Relaxed structures: In3P2As

In In3P2As, every P atom was replaced by N or Sb. Each began in the structure of In3P2As, and the atoms and the lattice relaxed within its symmetry.

In3P2As (P3m1), relaxed in PBEsol (Quantum ESPRESSO):
{"group": "P3m1", "cell": {"a": 4.202, "c": 10.302}, "sites": [["As", "1a", 0, 0, 0.4178], ["In", "1a", 0, 0, 0.6731], ["In", "1b", "1/3", "2/3", 0.0001], ["In", "1c", "2/3", "1/3", 0.3266], ["P", "1b", "1/3", "2/3", 0.7526], ["P", "1c", "2/3", "1/3", 0.0798]]}

In3N2As (P3m1), relaxed in PBEsol (Quantum ESPRESSO):
{"group": "P3m1", "cell": {"a": 3.711, "c": 9.566}, "sites": [["As", "1a", 0, 0, 0.4284], ["In", "1a", 0, 0, 0.7072], ["In", "1b", "1/3", "2/3", 0.997], ["In", "1c", "2/3", "1/3", 0.2855], ["N", "1b", "1/3", "2/3", 0.7698], ["N", "1c", "2/3", "1/3", 0.062]]}

In3Sb2As (P3m1), relaxed in PBEsol (Quantum ESPRESSO):
{"group": "P3m1", "cell": {"a": 4.507, "c": 11.044}, "sites": [["As", "1a", 0, 0, 0.4155], ["In", "1a", 0, 0, 0.6544], ["In", "1b", "1/3", "2/3", 0.9993], ["In", "1c", "2/3", "1/3", 0.3458], ["Sb", "1b", "1/3", "2/3", 0.7451], ["Sb", "1c", "2/3", "1/3", 0.0899]]}
